Relaxed structures from a DFT study of H on Sb's site in InSb (F-43m)

They can include metastable forms and reference structures, such as a clean host or a free molecule. Learned potentials proposed many of the starting structures, and made any amorphous part.

A periodic cell (HIn64Sb63), relaxed in r2SCAN+rVV10:
128
Lattice="-13.0415 0 13.0415 0 13.0415 13.0415 -13.0415 13.0415 0" pbc="T T T"
In -16.268 13.031 3.249
In -13.051 9.83 3.26
Sb -11.437 11.521 4.849
Sb -4.893 4.88 4.873
Sb -8.182 8.197 4.86
Sb -14.61 14.642 4.878
In -3.228 3.26 6.475
In -13.034 6.531 6.519
In -6.533 6.554 6.467
In -3.307 9.763 6.464
In -9.799 9.864 6.469
In -6.569 13.053 6.503
In -13.063 19.533 6.519
In -16.287 9.791 6.561
In -13.092 12.994 6.593
Sb -8.153 4.905 8.113
Sb -4.906 8.144 8.131
Sb -11.421 8.204 8.124
Sb -17.899 14.651 8.127
Sb -11.402 14.684 8.135
Sb -8.165 11.423 8.16
Sb -14.677 17.909 8.159
Sb -14.694 11.389 8.26
In -6.511 3.266 9.724
In -9.787 6.548 9.734
In -0.045 9.739 9.723
In -3.314 13.018 9.723
In -16.28 6.519 9.83
In -3.289 6.502 9.763
In -19.553 9.79 9.829
In -6.539 9.765 9.765
In -9.793 13.064 9.787
In -13.016 16.297 9.784
In -9.775 19.602 9.846
In -13.033 9.751 9.855
In -16.331 13.048 9.857
In -6.463 16.305 9.856
Sb -11.479 4.913 11.371
Sb -8.157 8.133 11.411
Sb -11.393 11.417 11.437
Sb -4.909 11.396 11.393
Sb -21.171 14.603 11.362
Sb -14.653 14.682 11.433
Sb -8.141 14.667 11.429
Sb -17.945 17.909 11.409
Sb -11.41 17.935 11.434
Sb -14.691 21.166 11.39
Sb -14.653 8.112 11.5
Sb -17.963 11.421 11.502
In -9.515 3.524 12.771
In -3.245 9.793 13.014
In -6.507 13.032 13.048
In -19.549 19.562 13.041
In -13.037 19.583 13.05
In -16.201 3.263 13.104
In -19.533 6.544 13.076
In -16.313 9.76 13.093
In -9.768 9.773 13.054
In -22.811 9.888 13.082
In -13.042 13.03 13.064
In -16.285 16.315 13.056
In -9.769 16.303 13.055
In -13.068 6.446 13.161
In -19.621 13.027 13.151
H -24.961 14.103 13.886
Sb -14.644 24.486 14.614
Sb -11.393 8.136 14.683
Sb -14.668 11.405 14.702
Sb -8.134 11.398 14.683
Sb -17.923 14.69 14.684
Sb -11.403 14.666 14.681
Sb -4.864 14.666 14.667
Sb -8.144 17.942 14.68
Sb -14.664 17.951 14.69
Sb -17.914 21.202 14.665
Sb -11.418 21.24 14.662
Sb -14.414 4.623 14.845
Sb -17.945 8.168 14.751
Sb -21.498 11.72 14.802
Sb -21.162 17.94 14.759
In -19.72 9.933 16.242
In -16.219 6.42 16.276
In -13.031 9.76 16.31
In -16.307 13.043 16.315
In -9.78 13.021 16.305
In -23.403 13.67 16.266
In -25.576 15.872 16.342
In -13.041 16.295 16.306
In -6.516 16.281 16.286
In -16.295 19.581 16.322
In -9.8 19.585 16.278
In -19.538 22.818 16.314
In -19.537 16.262 16.38
In -22.834 19.584 16.367
Sb -14.672 8.124 17.919
Sb -17.983 11.426 17.908
Sb -11.402 11.388 17.94
Sb -21.257 14.672 17.928
Sb -14.675 14.673 17.942
Sb -8.145 14.658 17.926
Sb -11.411 17.943 17.922
Sb -14.662 21.222 17.944
Sb -17.898 24.449 17.935
Sb -24.412 17.909 17.981
Sb -17.922 17.954 17.962
Sb -21.152 21.19 17.964
In -13.055 13.012 19.548
In -9.78 16.299 19.535
In -16.291 16.31 19.583
In -22.727 16.354 19.637
In -19.541 19.567 19.626
In -22.813 22.805 19.578
In -19.554 26.066 19.553
Sb -14.714 11.383 21.146
Sb -17.966 14.686 21.17
Sb -11.416 14.663 21.156
Sb -14.661 17.95 21.206
Sb -24.45 21.158 21.18
Sb -17.906 21.206 21.248
Sb -21.173 24.441 21.2
Sb -21.143 17.968 21.307
In -9.836 12.996 22.786
In -13.071 16.242 22.796
Sb -14.725 14.638 24.403
Sb -24.501 24.399 24.392
Sb -17.871 17.932 24.535
Sb -21.188 21.238 24.526
In -13.012 13.074 25.993

A periodic cell (HIn64Sb63), relaxed in r2SCAN+rVV10:
128
Lattice="-13.0415 0 13.0415 0 13.0415 13.0415 -13.0415 13.0415 0" pbc="T T T"
In -13.049 9.825 3.264
In -16.261 13.036 3.259
Sb -11.434 11.512 4.847
Sb -4.882 4.872 4.875
Sb -8.181 8.182 4.865
Sb -14.604 14.656 4.874
In -13.043 6.538 6.512
In -6.524 6.54 6.471
In -9.8 9.85 6.471
In -3.295 9.761 6.463
In -6.565 13.048 6.507
In -16.266 16.29 6.489
In -13.046 19.529 6.52
In -16.291 9.787 6.561
In -13.096 12.991 6.585
Sb -8.153 4.896 8.114
Sb -4.904 8.144 8.133
Sb -11.423 8.198 8.128
Sb -17.905 14.656 8.135
Sb -11.406 14.677 8.131
Sb -8.175 11.421 8.16
Sb -14.671 17.912 8.162
Sb -14.698 11.385 8.253
In -6.51 3.261 9.733
In -9.785 6.541 9.734
In -0.034 9.736 9.723
In -3.299 13.016 9.729
In -16.291 6.522 9.822
In -3.28 6.506 9.769
In -19.559 9.786 9.825
In -6.54 9.769 9.77
In -9.797 13.067 9.79
In -13.019 16.291 9.789
In -13.041 9.751 9.856
In -16.334 13.048 9.853
In -6.47 16.309 9.866
In -9.776 19.605 9.857
Sb -11.479 4.913 11.369
Sb -8.162 8.133 11.412
Sb -11.402 11.417 11.434
Sb -4.906 11.399 11.397
Sb -21.166 14.595 11.358
Sb -14.662 14.68 11.433
Sb -8.148 14.668 11.435
Sb -17.942 17.912 11.409
Sb -11.415 17.934 11.434
Sb -14.684 21.173 11.398
Sb -14.664 8.11 11.496
Sb -17.973 11.421 11.489
In -9.522 3.505 12.77
In -3.242 9.797 13.023
In -19.551 19.561 13.042
In -16.206 3.255 13.1
In -19.541 6.548 13.077
In -16.325 9.764 13.085
In -9.767 9.784 13.055
In -22.815 9.892 13.096
In -13.043 13.039 13.067
In -6.508 13.039 13.053
In -16.291 16.313 13.057
In -9.774 16.309 13.059
In -13.038 19.582 13.053
In -13.066 6.455 13.153
In -19.636 13.007 13.155
H -24.922 14.122 13.836
Sb -14.635 24.486 14.625
Sb -11.393 8.144 14.682
Sb -14.676 11.406 14.69
Sb -8.13 11.402 14.688
Sb -17.938 14.683 14.675
Sb -11.406 14.672 14.684
Sb -4.862 14.662 14.673
Sb -14.669 17.948 14.683
Sb -8.148 17.944 14.681
Sb -17.914 21.199 14.665
Sb -11.419 21.239 14.664
Sb -14.417 4.619 14.817
Sb -17.946 8.163 14.753
Sb -21.503 11.709 14.835
Sb -21.176 17.945 14.752
In -16.204 6.405 16.267
In -13.034 9.771 16.309
In -19.708 9.914 16.254
In -9.78 13.03 16.305
In -16.31 13.054 16.308
In -23.387 13.663 16.279
In -25.558 15.839 16.325
In -13.044 16.303 16.304
In -6.517 16.286 16.285
In -16.294 19.579 16.317
In -9.807 19.583 16.28
In -19.536 22.819 16.319
In -19.535 16.277 16.37
In -22.845 19.578 16.37
Sb -14.667 8.117 17.916
Sb -17.976 11.427 17.907
Sb -11.4 11.395 17.939
Sb -21.254 14.696 17.939
Sb -14.677 14.68 17.935
Sb -8.139 14.657 17.926
Sb -11.416 17.945 17.923
Sb -14.671 21.224 17.936
Sb -17.895 24.449 17.936
Sb -24.425 17.892 17.973
Sb -17.922 17.96 17.959
Sb -21.158 21.189 17.958
In -13.052 13.028 19.544
In -9.781 16.302 19.528
In -16.294 16.317 19.575
In -19.546 19.569 19.619
In -22.809 22.812 19.577
In -19.548 26.069 19.555
In -22.744 16.374 19.653
Sb -14.7 11.386 21.145
Sb -17.964 14.691 21.175
Sb -11.412 14.668 21.156
Sb -14.666 17.955 21.199
Sb -24.44 21.158 21.183
Sb -17.917 21.203 21.238
Sb -21.17 24.443 21.198
Sb -21.138 17.976 21.315
In -9.831 13 22.783
In -13.076 16.251 22.79
Sb -14.711 14.631 24.412
Sb -24.488 24.396 24.391
Sb -17.873 17.936 24.541
Sb -21.195 21.247 24.533
In -13 13.056 25.997

A periodic cell (HIn64Sb63, charge +1, atomic moments summing to 0.5 μB), relaxed in r2SCAN+rVV10:
128
Lattice="-13.0415 0 13.0415 0 13.0415 13.0415 -13.0415 13.0415 0" pbc="T T T"
In -3.289 6.547 3.27
In -6.555 9.802 3.258
In -0.286 3.564 3.563
Sb -11.412 11.425 4.831
Sb -4.898 4.891 4.889
Sb -8.16 8.146 4.883
Sb -14.699 14.605 4.922
In -3.272 3.28 6.537
In -6.523 6.533 6.52
In -9.787 9.803 6.487
In -3.264 9.784 6.53
In -13.001 13.003 6.538
In -6.56 13.037 6.483
In -9.736 16.222 6.526
In -13.044 19.591 6.559
Sb -8.153 4.889 8.143
Sb -11.422 8.162 8.124
Sb -14.677 11.403 8.147
Sb -8.156 11.403 8.143
Sb -4.889 8.148 8.154
Sb -17.929 14.661 8.151
Sb -11.413 14.664 8.165
Sb -14.668 17.933 8.163
In -9.776 6.546 9.749
In -6.505 3.277 9.768
In -3.255 6.533 9.79
In -13.044 9.776 9.777
In -6.515 9.783 9.778
In -16.297 13.034 9.786
In -9.777 13.026 9.784
In -3.221 13.038 9.822
In -13.041 16.3 9.793
In -6.509 16.269 9.775
In -9.776 19.523 9.768
In -13.033 22.846 9.819
Sb -11.481 4.913 11.362
Sb -14.682 8.144 11.399
Sb -8.148 8.145 11.409
Sb -17.934 11.401 11.404
Sb -11.416 11.403 11.409
Sb -4.881 11.403 11.418
Sb -21.161 14.601 11.38
Sb -14.669 14.662 11.413
Sb -8.149 14.656 11.412
Sb -17.923 17.931 11.416
Sb -11.41 17.923 11.419
Sb -14.659 21.19 11.422
In -9.495 3.55 12.751
In -16.306 9.775 13.039
In -9.767 9.792 13.03
In -13.039 13.033 13.044
In -6.521 13.027 13.04
In -3.255 16.222 13.003
In -16.292 16.297 13.042
In -9.778 16.286 13.041
In -6.503 19.522 13.041
In -19.53 19.587 13.038
In -16.264 22.845 13.048
In -13.031 6.571 13.052
In -19.547 13 13.08
In -13.029 19.561 13.056
In -25.813 13.147 13.299
Sb -14.715 4.913 14.607
Sb -17.956 8.161 14.664
Sb -11.41 8.187 14.673
Sb -21.251 11.425 14.674
Sb -14.674 11.403 14.666
Sb -8.145 11.403 14.678
H -24.446 13.71 14.675
Sb -17.92 14.66 14.668
Sb -11.41 14.659 14.672
Sb -4.901 14.665 14.675
Sb -14.665 17.922 14.672
Sb -8.155 17.922 14.672
Sb -21.148 17.953 14.738
Sb -17.904 21.204 14.682
Sb -11.411 21.207 14.674
Sb -14.605 24.47 14.668
In -23.082 13.143 16.044
In -9.787 6.572 16.293
In -13.053 9.793 16.316
In -16.3 13.025 16.305
In -9.781 13.033 16.3
In -3.268 13.006 16.258
In -19.562 16.222 16.34
In -13.043 16.285 16.303
In -6.529 16.299 16.304
In -16.317 19.522 16.304
In -9.792 19.56 16.292
In -19.552 22.821 16.305
In -13.077 22.784 16.336
Sb -21.299 14.582 17.825
Sb -14.671 8.148 17.939
Sb -17.939 11.402 17.929
Sb -11.403 11.403 17.936
Sb -14.671 14.655 17.933
Sb -8.149 14.66 17.931
Sb -17.944 17.891 17.935
Sb -11.41 17.92 17.927
Sb -21.176 21.188 17.942
Sb -17.92 24.447 17.936
Sb -24.377 17.961 17.988
Sb -14.692 21.138 17.951
In -13.043 13.026 19.561
In -6.518 13.035 19.555
In -16.311 16.267 19.57
In -9.779 16.296 19.552
In -19.558 19.534 19.564
In -13.044 19.523 19.576
In -22.815 22.818 19.566
In -16.301 22.801 19.563
Sb -14.664 11.403 21.203
Sb -17.931 14.629 21.193
Sb -11.405 14.66 21.18
Sb -21.183 17.894 21.182
Sb -14.675 17.891 21.203
Sb -24.437 21.206 21.22
Sb -17.93 21.171 21.191
Sb -21.178 24.443 21.193
In -9.814 12.998 22.804
In -13.081 16.221 22.82
In -16.303 19.533 22.819
In -19.56 22.799 22.823
Sb -17.915 17.892 24.45
Sb -21.169 21.137 24.435
Sb -24.446 24.466 24.512
Sb -14.561 14.581 24.56
In -22.786 22.781 26.052

A periodic cell (HIn64Sb63, charge +2), relaxed in r2SCAN+rVV10:
128
Lattice="-13.0415 0 13.0415 0 13.0415 13.0415 -13.0415 13.0415 0" pbc="T T T"
In -6.545 3.271 3.274
In -9.767 6.497 3.28
In -3.277 6.544 3.267
In -6.502 9.768 3.272
In -0.255 3.553 3.506
In -9.465 12.771 3.559
Sb -4.886 4.886 4.882
Sb -8.144 8.147 4.89
Sb -11.452 11.38 4.925
Sb -14.683 14.619 4.902
In -6.529 0.007 6.522
In -9.781 3.263 6.519
In -3.283 3.266 6.541
In -13.033 6.529 6.52
In -6.507 6.519 6.522
In -16.303 9.793 6.524
In -3.264 9.78 6.516
In -9.758 9.748 6.556
In -13.02 13.058 6.578
In -9.793 16.297 6.587
Sb -8.146 4.892 8.141
Sb -4.885 8.153 8.146
Sb -14.664 17.928 8.143
Sb -11.406 8.134 8.176
Sb -14.673 11.417 8.153
Sb -8.145 11.42 8.151
Sb -17.955 14.671 8.173
Sb -11.405 14.674 8.2
In -9.756 0.049 9.761
In -12.996 3.32 9.754
In -6.549 3.275 9.808
In -16.301 6.541 9.777
In -9.752 6.508 9.8
In -3.262 6.518 9.766
In -19.566 9.8 9.783
In -13.034 9.791 9.78
In -6.506 9.784 9.771
In -0.022 9.761 9.751
In -9.766 13.025 9.806
In -16.298 13.051 9.784
In -13.055 16.314 9.802
In -6.532 16.312 9.787
In -9.784 19.567 9.793
Sb -14.677 8.172 11.404
Sb -8.144 8.172 11.408
Sb -17.931 11.422 11.408
Sb -11.413 11.413 11.418
Sb -4.887 11.42 11.411
Sb -14.672 14.673 11.418
Sb -8.152 14.682 11.413
Sb -17.923 17.932 11.406
Sb -11.406 17.933 11.414
Sb -14.674 21.187 11.406
Sb -11.367 4.869 11.451
Sb -21.247 14.712 11.464
In -0.305 12.769 12.732
In -6.528 6.514 13.013
In -13.003 6.561 12.994
In -16.298 9.801 13.04
In -9.781 9.786 13.042
In -3.288 9.751 13.025
In -13.038 13.048 13.045
In -6.546 13.025 13.029
In -19.538 13.092 13.007
In -16.298 16.306 13.04
In -9.788 16.298 13.047
In -13.061 19.539 13.027
In -6.539 19.568 13.039
In -3.334 16.297 13.051
In -9.814 22.773 13.065
In -22.945 16.21 13.179
H -23.993 15.215 14.24
Sb -14.7 4.935 14.59
Sb -21.158 11.39 14.604
Sb -21.219 17.918 14.633
Sb -17.935 8.156 14.65
Sb -11.415 8.165 14.674
Sb -14.67 11.421 14.671
Sb -8.159 11.413 14.675
Sb -17.921 14.679 14.677
Sb -11.414 14.677 14.675
Sb -4.94 14.672 14.669
Sb -14.675 17.932 14.677
Sb -8.154 17.933 14.666
Sb -11.415 21.139 14.676
Sb -17.95 21.178 14.676
Sb -14.7 24.422 14.727
In -9.735 6.562 16.263
In -13.041 9.798 16.3
In -6.522 9.792 16.296
In -16.29 13.048 16.303
In -9.787 13.048 16.3
In -3.321 13.056 16.287
In -13.039 16.305 16.301
In -19.525 16.364 16.258
In -16.292 19.572 16.299
In -13.02 22.767 16.29
Sb -14.669 8.16 17.923
Sb -17.926 11.419 17.926
Sb -11.412 11.421 17.931
Sb -14.671 14.684 17.931
Sb -8.158 14.672 17.935
Sb -11.415 17.932 17.939
Sb -17.922 17.956 17.941
Sb -21.186 21.213 17.938
Sb -14.674 21.203 17.942
Sb -17.938 24.456 17.939
Sb -21.138 14.763 17.963
Sb -24.376 17.971 17.951
In -13.052 6.54 19.567
In -9.783 9.801 19.558
In -19.535 13.038 19.579
In -13.046 13.047 19.551
In -16.29 16.315 19.556
In -19.558 19.582 19.56
Sb -14.674 11.418 21.182
Sb -17.933 14.704 21.193
Sb -11.421 14.678 21.184
Sb -21.186 17.957 21.196
Sb -14.676 17.955 21.19
Sb -24.438 21.193 21.188
Sb -17.936 21.212 21.197
Sb -21.196 24.464 21.196
In -16.321 13.038 22.796
Sb -14.707 14.761 24.403
Sb -17.942 17.957 24.442
Sb -24.401 24.428 24.412
Sb -21.196 21.21 24.451

A periodic cell (HIn27Sb26, charge +2), relaxed in r2SCAN+rVV10:
54
Lattice="9.7811 0 -9.7811 0 9.7811 -9.7811 9.7811 9.7811 0" pbc="T T T"
In 9.935 9.894 -19.413
H 10.975 10.902 -18.39
Sb 14.721 14.701 -17.854
Sb 17.983 17.974 -17.939
Sb 11.326 8.117 -14.666
Sb 8.118 11.358 -14.674
Sb 17.933 14.676 -14.652
Sb 14.68 17.934 -14.663
Sb 14.763 11.442 -14.575
Sb 11.487 14.699 -14.621
In 6.521 6.525 -13.042
In 13.048 6.537 -13.044
In 9.795 9.82 -13.001
In 13.049 13.016 -12.982
In 9.785 16.329 -12.995
Sb 11.324 4.922 -11.461
Sb 14.673 8.137 -11.393
Sb 8.128 8.18 -11.428
Sb 4.886 11.359 -11.448
Sb 11.419 11.406 -11.376
Sb 8.147 14.66 -11.416
Sb 14.69 14.676 -11.411
Sb 11.4 17.969 -11.365
Sb 18.005 11.379 -11.334
In 9.779 6.6 -9.786
In 6.554 9.822 -9.765
In 13.058 9.775 -9.771
In 9.771 13.044 -9.787
In 16.277 12.984 -9.809
In 6.571 16.331 -9.775
In 12.991 16.255 -9.815
Sb 8.101 4.925 -8.244
Sb 4.888 8.12 -8.239
Sb 11.405 14.644 -8.156
Sb 11.411 8.171 -8.149
Sb 8.18 11.407 -8.141
Sb 14.658 11.412 -8.146
In 16.275 9.753 -6.564
In 9.75 16.256 -6.566
In 3.258 3.262 -6.519
In 6.514 6.541 -6.52
In 13.036 6.573 -6.524
In 9.787 9.776 -6.505
In 6.576 13.016 -6.508
In 9.483 3.594 -6.238
In 3.589 9.475 -6.188
Sb 4.878 4.899 -4.905
Sb 8.166 8.136 -4.89
Sb 11.412 11.412 -4.902
In 6.509 3.279 -3.274
In 12.996 9.751 -3.288
In 9.751 12.984 -3.281
In 6.606 9.741 -3.174
In 3.542 3.589 -0.292

A periodic cell (HIn27Sb26), relaxed in r2SCAN+rVV10:
54
Lattice="9.7811 0 -9.7811 0 9.7811 -9.7811 9.7811 9.7811 0" pbc="T T T"
H 10.443 11.101 -18.443
Sb 17.937 17.945 -17.934
Sb 14.733 14.691 -17.839
In 10.392 12.391 -16.463
In 9.81 6.575 -16.284
In 6.519 9.752 -16.264
In 12.756 10.255 -16.287
In 13.013 16.284 -16.219
Sb 11.426 8.243 -14.679
Sb 8.279 11.344 -14.725
Sb 11.365 14.569 -14.712
Sb 14.703 11.46 -14.615
Sb 17.968 14.735 -14.637
Sb 14.679 17.909 -14.619
In 6.542 6.537 -12.962
In 13.105 13.146 -12.992
In 9.822 16.305 -13.038
In 9.761 9.725 -12.936
Sb 11.386 4.918 -11.451
Sb 5.002 11.374 -11.479
Sb 17.865 11.436 -11.466
Sb 14.678 8.144 -11.395
Sb 11.453 11.427 -11.425
Sb 8.189 14.668 -11.407
Sb 11.398 17.986 -11.352
Sb 8.167 8.099 -11.265
Sb 14.711 14.722 -11.292
In 9.704 0.106 -9.79
In 13.072 9.821 -9.767
In 9.852 13.058 -9.776
In 6.554 16.307 -9.785
In 6.634 3.337 -9.698
In 3.305 6.63 -9.709
In 6.533 9.786 -9.684
In 9.794 6.438 -9.642
Sb 11.471 8.148 -8.141
Sb 8.214 11.439 -8.134
Sb 14.736 11.421 -8.147
Sb 11.438 14.722 -8.138
Sb 4.776 8.347 -8.013
Sb 8.426 4.647 -7.941
In 3.293 3.268 -6.555
In 6.572 6.52 -6.559
In 9.827 9.774 -6.523
In 6.605 13.031 -6.453
Sb 4.919 4.899 -4.921
Sb 8.189 8.142 -4.901
Sb 11.448 11.425 -4.91
In 6.647 3.293 -3.366
In 3.289 6.574 -3.312
In 6.515 9.741 -3.281
In 13.022 9.78 -3.251
In 9.782 13.011 -3.286
In 3.583 3.536 -0.27

A periodic cell (HIn64Sb63), relaxed in r2SCAN+rVV10:
128
Lattice="-13.0415 0 13.0415 0 13.0415 13.0415 -13.0415 13.0415 0" pbc="T T T"
In -6.524 6.558 0.036
In -9.795 6.541 3.262
In -13.039 9.831 3.272
Sb -14.562 14.624 4.815
Sb -4.873 4.871 4.877
Sb -8.16 8.173 4.886
Sb -11.412 11.489 4.879
In -16.216 16.287 6.439
In -13.056 6.535 6.527
In -6.507 6.532 6.492
In -9.794 9.819 6.5
In -3.269 9.758 6.496
In -6.541 13.027 6.535
In -13.031 19.516 6.497
In -16.308 9.783 6.562
In -13.09 12.984 6.583
Sb -8.144 4.897 8.134
Sb -4.896 8.148 8.149
Sb -11.424 8.175 8.147
Sb -17.877 14.659 8.109
Sb -11.407 14.677 8.131
Sb -14.698 11.375 8.248
Sb -8.171 11.41 8.173
Sb -14.663 17.91 8.15
In -6.475 3.27 9.728
In -3.324 13.014 9.729
In -16.313 6.519 9.832
In -9.786 6.529 9.756
In -3.26 6.512 9.767
In -19.57 9.793 9.823
In -6.543 9.762 9.785
In -0.006 9.808 9.8
In -16.331 13.04 9.84
In -9.803 13.057 9.793
In -13.021 16.289 9.785
In -6.503 16.308 9.844
In -9.79 19.615 9.84
In -13.049 9.735 9.857
Sb -11.483 4.901 11.391
Sb -8.169 8.133 11.426
Sb -11.415 11.411 11.437
Sb -4.918 11.401 11.409
Sb -21.145 14.616 11.374
Sb -14.664 14.675 11.428
Sb -8.159 14.669 11.437
Sb -17.928 17.924 11.414
Sb -11.418 17.942 11.43
Sb -14.676 21.187 11.404
Sb -14.67 8.098 11.499
Sb -17.964 11.415 11.485
In -9.515 3.514 12.79
In -3.275 9.772 13.024
In -19.558 19.556 13.046
In -16.222 3.311 13.112
In -16.318 9.761 13.085
In -9.785 9.778 13.063
In -22.823 9.892 13.111
In -19.593 13.029 13.145
In -13.05 13.037 13.069
In -6.514 13.049 13.063
In -16.282 16.314 13.054
In -9.784 16.314 13.06
In -13.035 19.586 13.058
In -13.091 6.434 13.171
H -25.464 14.397 14.106
Sb -17.929 8.146 14.743
Sb -11.407 8.132 14.685
Sb -14.676 11.405 14.697
Sb -8.149 11.408 14.688
Sb -17.914 14.689 14.69
Sb -11.415 14.676 14.686
Sb -4.859 14.672 14.674
Sb -8.153 17.944 14.69
Sb -14.666 17.953 14.689
Sb -17.937 21.19 14.681
Sb -11.413 21.233 14.681
Sb -14.693 24.455 14.654
Sb -21.414 11.664 14.811
Sb -21.172 17.944 14.767
Sb -14.397 4.593 14.866
In -25.466 15.627 16.147
In -16.195 6.402 16.273
In -13.034 9.768 16.311
In -19.658 9.884 16.282
In -16.299 13.045 16.324
In -9.787 13.038 16.312
In -23.202 13.544 16.317
In -13.044 16.308 16.314
In -6.511 16.286 16.288
In -16.292 19.582 16.323
In -19.578 22.806 16.322
In -16.311 26.053 16.33
In -19.528 16.274 16.37
In -22.879 19.55 16.382
Sb -14.662 8.118 17.923
Sb -17.947 11.417 17.935
Sb -11.41 11.403 17.942
Sb -14.676 14.686 17.948
Sb -8.147 14.67 17.932
Sb -24.501 17.813 17.881
Sb -11.421 17.95 17.939
Sb -14.669 21.23 17.944
Sb -21.199 14.698 17.989
Sb -17.924 17.965 17.963
Sb -21.199 21.181 17.965
Sb -17.951 24.434 17.963
In -9.778 16.311 19.543
In -13.053 13.032 19.556
In -16.305 16.314 19.583
In -22.786 16.382 19.61
In -19.565 19.57 19.614
In -22.829 22.818 19.587
In -19.579 26.078 19.58
Sb -14.687 11.398 21.176
Sb -17.97 14.691 21.184
Sb -11.413 14.675 21.167
Sb -14.683 17.955 21.21
Sb -24.47 21.188 21.202
Sb -17.934 21.201 21.242
Sb -21.204 24.454 21.224
Sb -21.177 17.974 21.289
In -9.837 13.032 22.821
In -13.076 16.258 22.794
Sb -14.781 14.679 24.38
Sb -17.92 17.942 24.53
Sb -21.213 21.259 24.527
Sb -24.506 24.519 24.516
In -13.157 13.151 26.073

A periodic cell (HIn27Sb26), relaxed in r2SCAN+rVV10:
54
Lattice="9.7811 0 -9.7811 0 9.7811 -9.7811 9.7811 9.7811 0" pbc="T T T"
In 10.163 10.083 -19.227
Sb 18.042 18.04 -17.97
Sb 14.718 14.689 -17.895
H 11.575 10.526 -17.817
In 12.863 9.907 -16.509
In 9.747 6.541 -16.287
Sb 11.44 8.18 -14.72
Sb 14.619 11.289 -14.749
Sb 8.149 11.366 -14.679
Sb 17.937 14.639 -14.673
Sb 11.457 14.674 -14.656
Sb 14.683 17.921 -14.674
In 13.09 12.976 -13.081
In 16.304 16.264 -13.05
In 9.821 9.757 -13.041
In 6.538 13.063 -13.033
In 9.816 16.347 -12.993
Sb 11.357 4.899 -11.468
Sb 8.14 8.149 -11.437
Sb 14.694 8.147 -11.407
Sb 4.894 11.364 -11.418
Sb 11.421 11.418 -11.417
Sb 14.677 14.63 -11.431
Sb 8.173 14.682 -11.404
Sb 18.042 11.248 -11.313
Sb 11.389 18.017 -11.331
In 16.334 12.958 -9.863
In 9.79 6.552 -9.794
In 6.545 9.759 -9.75
In 13.061 9.79 -9.79
In 9.814 13.058 -9.769
In 13.072 16.316 -9.833
In 6.601 16.365 -9.763
Sb 8.118 4.894 -8.229
Sb 11.416 8.169 -8.162
Sb 8.167 11.424 -8.155
Sb 14.675 11.429 -8.156
Sb 11.418 14.728 -8.159
Sb 4.869 8.166 -8.143
In 16.294 9.748 -6.565
In 6.519 6.542 -6.512
In 13.039 6.539 -6.536
In 9.786 9.786 -6.518
In 6.509 12.984 -6.482
In 13.025 13.064 -6.545
In 9.654 3.417 -6.42
Sb 4.897 4.885 -4.897
Sb 8.171 8.143 -4.884
Sb 11.417 11.424 -4.897
In 3.282 6.556 -3.287
In 13.012 9.746 -3.279
In 6.543 9.797 -3.255
In 9.717 12.955 -3.239
In 3.398 3.444 -0.15
